Relaxed structures: HfZr2Se2Te4

In HfZr2Se2Te4, one Te atom in 16 (site 1 of 4) was replaced by As, Sb or I. All runs used one cell of 36 atoms, in which the atoms and the lattice relaxed.

HfZr2Se2Te4 (P1), relaxed in r2SCAN+D3(BJ):
36
Lattice="0.0204 -7.8301 6.6141 -0.0232 -7.8317 -6.6161 10.1672 1.9595 0.0337" pbc="T T T"
Hf 0.027 -7.832 -6.563
Se 2.236 -7.831 -5.062
Se 5.588 -5.873 -5.012
Te 9.034 -7.83 -4.778
Te 4.514 -11.746 -1.749
Te 1.138 -9.789 -1.744
Te 7.913 -9.787 -1.665
Te 4.515 -7.83 -1.748
Te 1.139 -5.873 -1.743
Te 7.914 -5.872 -1.665
Te 4.516 -3.915 -1.748
Te 1.14 -1.958 -1.743
Te 7.915 -1.957 -1.664
Zr 3.394 -13.704 0.11
Hf 0.048 -11.747 0.052
Zr 6.721 -11.745 0.125
Zr 3.395 -9.788 0.11
Hf 0.048 -7.831 0.053
Zr 6.722 -7.83 0.126
Zr 3.395 -5.873 0.111
Hf 0.049 -3.916 0.053
Zr 6.722 -3.914 0.126
Zr 3.396 -1.957 0.111
Zr 6.723 0.001 0.127
Se 2.257 -11.746 1.553
Se 5.609 -9.787 1.603
Se 2.258 -7.83 1.553
Se 5.61 -5.872 1.604
Se 2.259 -3.915 1.554
Se 5.61 -1.956 1.604
Te 9.055 -11.744 1.836
Te 9.056 -7.829 1.837
Te 9.056 -3.914 1.837
Te 4.537 -7.83 4.867
Te 1.161 -5.872 4.872
Te 7.936 -5.871 4.95

HfZr2Se2Te4 (P1), relaxed in rVV10:
36
Lattice="0.0187 -7.8933 6.6289 -0.021 -7.8954 -6.6314 10.2452 1.9751 0.0306" pbc="T T T"
Hf 0.031 -7.896 -6.582
Se 2.258 -7.895 -5.04
Se 5.635 -5.92 -4.987
Te 9.103 -7.893 -4.771
Te 4.546 -11.841 -1.788
Te 1.156 -9.868 -1.784
Te 4.547 -7.893 -1.788
Te 1.157 -5.92 -1.783
Te 4.548 -3.946 -1.787
Te 1.157 -1.973 -1.783
Te 7.967 -9.866 -1.703
Te 7.968 -5.919 -1.703
Te 7.969 -1.972 -1.702
Hf 0.051 -11.842 0.048
Hf 0.051 -7.895 0.048
Hf 0.052 -3.948 0.049
Zr 3.426 -13.816 0.118
Zr 6.764 -11.842 0.124
Zr 3.426 -9.869 0.119
Zr 6.765 -7.895 0.124
Zr 3.427 -5.922 0.119
Zr 6.765 -3.948 0.125
Zr 3.428 -1.974 0.12
Zr 6.766 0 0.125
Se 2.277 -11.841 1.59
Se 5.654 -9.866 1.643
Se 2.278 -7.894 1.59
Se 5.655 -5.919 1.643
Se 2.279 -3.946 1.591
Se 5.656 -1.972 1.644
Te 9.122 -11.84 1.859
Te 9.123 -7.892 1.859
Te 9.123 -3.945 1.86
Te 4.567 -7.892 4.843
Te 1.177 -5.919 4.847
Te 7.988 -5.918 4.927

As substituting for Te (site 1 of 4) in HfZr2Se2Te4 (P1), 1 in 16, relaxed in r2SCAN+D3(BJ):
36
Lattice="0.0272 -7.8047 6.5788 -0.0064 -7.7997 -6.5727 10.1024 1.937 0.0249" pbc="T T T"
Hf -0.002 -7.892 -6.456
Se 2.243 -7.813 -4.987
Se 5.581 -5.838 -4.952
As 9.015 -7.811 -4.947
Te 4.494 -11.721 -1.756
Te 1.12 -9.755 -1.771
Te 4.479 -7.797 -1.759
Te 1.162 -1.948 -1.753
Te 7.879 -9.754 -1.698
Te 7.872 -5.866 -1.7
Te 1.119 -5.809 -1.728
Te 4.485 -3.898 -1.748
Te 7.855 -1.959 -1.677
Hf 0.066 -11.729 0.043
Hf 0.054 -7.786 0.044
Zr 3.401 -13.693 0.124
Zr 6.697 -11.717 0.12
Zr 3.373 -9.764 0.093
Zr 6.687 -7.812 0.111
Zr 3.36 -5.836 0.121
Zr 6.696 -3.908 0.127
Hf 0.011 -3.803 0.118
Zr 3.403 -1.938 0.134
Zr 6.809 -0.008 0.229
Se 2.253 -11.709 1.55
Se 5.58 -9.758 1.59
Se 2.245 -7.809 1.552
Se 5.586 -5.865 1.598
Se 2.25 -3.89 1.578
Se 5.604 -1.975 1.632
Te 9.012 -11.722 1.837
Te 9.011 -7.818 1.817
Te 9.007 -3.909 1.837
Te 4.558 -7.811 4.859
Te 1.148 -5.899 4.851
Te 7.881 -5.864 4.898

As substituting for Te (site 1 of 4) in HfZr2Se2Te4 (P1), 1 in 16, relaxed in rVV10:
36
Lattice="0.0255 -7.8858 6.5786 -0.0073 -7.8818 -6.5738 10.2076 1.9591 0.0241" pbc="T T T"
Hf -0.002 -7.978 -6.455
Se 2.271 -7.894 -4.958
As 9.103 -7.89 -4.908
Se 5.639 -5.898 -4.921
Te 9.075 -3.956 -4.723
Te 4.538 -11.842 -1.79
Te 1.135 -9.856 -1.809
Te 4.523 -7.878 -1.791
Te 1.135 -5.867 -1.759
Te 4.53 -3.938 -1.78
Te 1.177 -1.968 -1.783
Te 7.955 -9.852 -1.729
Te 7.948 -5.928 -1.731
Te 7.931 -1.977 -1.704
Hf 0.067 -11.853 0.034
Hf 0.056 -7.868 0.037
Zr 3.439 -13.837 0.126
Zr 6.758 -11.836 0.118
Zr 3.408 -9.866 0.096
Zr 6.748 -7.893 0.111
Zr 3.397 -5.896 0.126
Zr 6.76 -3.949 0.126
Hf 0.011 -3.839 0.12
Zr 3.444 -1.956 0.138
Zr 6.877 -0.006 0.234
Se 2.277 -11.832 1.577
Se 5.636 -9.86 1.621
Se 2.27 -7.891 1.581
Se 5.644 -5.926 1.629
Se 2.276 -3.93 1.609
Se 5.663 -1.995 1.664
Te 9.099 -7.899 1.836
Te 9.096 -3.949 1.857
Te 4.603 -7.893 4.828
Te 1.164 -5.963 4.819
Te 7.957 -5.925 4.871

Sb substituting for Te (site 1 of 4) in HfZr2Se2Te4 (P1), 1 in 16, relaxed in r2SCAN+D3(BJ):
36
Lattice="0.0284 -7.8143 6.577 -0.015 -7.813 -6.5755 10.1353 1.9447 0.033" pbc="T T T"
Hf 0.019 -7.851 -6.496
Se 2.247 -7.822 -5.008
Se 5.579 -5.846 -4.962
Sb 9.016 -7.822 -4.686
Te 4.506 -11.728 -1.758
Te 1.128 -9.768 -1.761
Te 4.499 -7.813 -1.757
Te 4.503 -3.906 -1.754
Te 7.903 -9.766 -1.685
Te 7.9 -5.872 -1.686
Te 1.131 -5.84 -1.741
Te 1.15 -1.952 -1.749
Te 7.888 -1.958 -1.668
Hf 0.061 -11.735 0.045
Hf 0.054 -7.804 0.046
Zr 3.405 -13.7 0.111
Zr 6.708 -11.731 0.12
Zr 3.389 -9.774 0.1
Zr 6.706 -7.819 0.113
Zr 3.379 -5.85 0.112
Hf 0.042 -3.865 0.079
Zr 6.709 -3.911 0.124
Zr 3.409 -1.944 0.118
Zr 6.761 -0.005 0.178
Se 2.257 -11.724 1.546
Se 2.253 -7.818 1.548
Se 5.597 -9.769 1.593
Se 5.601 -5.869 1.597
Se 2.264 -3.901 1.563
Se 5.608 -1.978 1.618
Te 9.032 -11.728 1.836
Te 9.032 -7.824 1.826
Te 9.029 -3.917 1.837
Te 4.548 -7.817 4.836
Te 1.155 -5.882 4.837
Te 7.915 -5.866 4.907

Sb substituting for Te (site 1 of 4) in HfZr2Se2Te4 (P1), 1 in 16, relaxed in rVV10:
36
Lattice="0.0277 -7.8925 6.5924 -0.0144 -7.891 -6.5906 10.2344 1.9643 0.0318" pbc="T T T"
Hf 0.021 -7.929 -6.519
Se 2.272 -7.9 -4.993
Se 5.634 -5.907 -4.943
Sb 9.1 -7.899 -4.676
Te 9.09 -3.955 -4.734
Te 4.55 -11.844 -1.79
Te 1.148 -9.865 -1.793
Te 4.542 -7.891 -1.787
Te 1.149 -5.899 -1.775
Te 4.545 -3.947 -1.787
Te 1.168 -1.972 -1.787
Te 7.974 -9.862 -1.711
Te 7.971 -5.931 -1.713
Te 7.957 -1.979 -1.701
Hf 0.065 -11.853 0.043
Hf 0.057 -7.882 0.045
Zr 3.443 -13.839 0.114
Zr 6.766 -11.849 0.121
Zr 3.426 -9.873 0.11
Zr 6.765 -7.896 0.118
Zr 3.416 -5.908 0.12
Hf 0.045 -3.903 0.072
Zr 6.769 -3.949 0.126
Zr 3.447 -1.962 0.122
Zr 6.823 -0.004 0.175
Se 2.283 -11.843 1.579
Se 5.653 -9.869 1.631
Se 2.279 -7.896 1.583
Se 5.655 -5.925 1.634
Se 2.287 -3.939 1.594
Se 5.662 -1.995 1.652
Te 9.117 -7.902 1.851
Te 9.115 -3.953 1.859
Te 4.59 -7.895 4.816
Te 1.172 -5.94 4.817
Te 7.984 -5.924 4.888

I substituting for Te (site 1 of 4) in HfZr2Se2Te4 (P1), 1 in 16, relaxed in r2SCAN+D3(BJ):
36
Lattice="0.0303 -7.8351 6.6348 -0.0314 -7.836 -6.6359 10.163 1.9596 0.0479" pbc="T T T"
Se 2.21 -7.829 -5.081
Se 5.577 -5.898 -5.022
I 9.018 -7.838 -4.799
Te 1.162 -5.916 -1.761
Te 4.514 -11.747 -1.741
Te 1.15 -9.795 -1.73
Te 4.525 -7.839 -1.74
Te 4.514 -3.923 -1.745
Te 1.118 -1.959 -1.726
Te 7.914 -9.795 -1.639
Te 7.916 -5.877 -1.635
Te 7.928 -1.948 -1.639
Hf 0.105 -15.571 -0.001
Hf 0.1 -4.028 -0.003
Zr 6.574 -0.005 0.043
Zr 3.392 -13.667 0.127
Zr 6.724 -11.758 0.136
Hf 0.046 -11.723 0.076
Zr 3.412 -9.788 0.128
Hf 0.055 -7.858 0.072
Zr 6.72 -7.837 0.149
Zr 3.432 -5.897 0.12
Zr 6.712 -3.909 0.129
Zr 3.356 -1.986 0.111
Se 2.261 -11.742 1.586
Se 5.619 -9.799 1.63
Se 2.265 -7.838 1.575
Se 5.617 -5.868 1.633
Se 2.247 -3.932 1.566
Se 5.596 -1.94 1.601
Te 9.059 -11.756 1.858
Te 9.052 -7.831 1.882
Te 9.058 -3.913 1.855
Te 4.497 -7.831 4.855
Te 1.186 -5.835 4.874
Te 7.956 -5.885 5.002

I substituting for Te (site 1 of 4) in HfZr2Se2Te4 (P1), 1 in 16, relaxed in rVV10:
36
Lattice="0.0296 -7.9065 6.6338 -0.0313 -7.9077 -6.6351 10.2595 1.9779 0.0468" pbc="T T T"
Se 2.235 -7.899 -5.046
Se 5.629 -5.949 -4.983
I 9.1 -7.909 -4.781
Te 9.11 -3.953 -4.752
Te 4.554 -11.854 -1.775
Te 1.168 -9.884 -1.768
Te 4.568 -7.911 -1.777
Te 1.183 -5.972 -1.798
Te 4.555 -3.959 -1.779
Te 1.138 -1.977 -1.759
Te 7.983 -9.887 -1.673
Te 7.984 -5.929 -1.669
Te 8 -1.964 -1.667
Hf 0.114 -15.707 -0.006
Hf 0.105 -4.071 -0.007
Zr 6.618 -0.005 0.046
Zr 3.427 -13.786 0.136
Zr 6.784 -11.867 0.137
Hf 0.048 -11.827 0.072
Zr 3.45 -9.878 0.133
Hf 0.059 -7.932 0.066
Zr 6.776 -7.908 0.147
Zr 3.47 -5.952 0.127
Zr 6.768 -3.944 0.13
Zr 3.389 -2.008 0.121
Se 2.285 -11.846 1.621
Se 2.287 -7.91 1.607
Se 2.273 -3.97 1.602
Se 5.648 -1.96 1.639
Se 5.673 -9.886 1.665
Se 5.672 -5.923 1.669
Te 9.132 -7.902 1.904
Te 9.139 -3.952 1.878
Te 4.536 -7.902 4.82
Te 1.206 -5.886 4.836
Te 8.026 -5.94 4.974
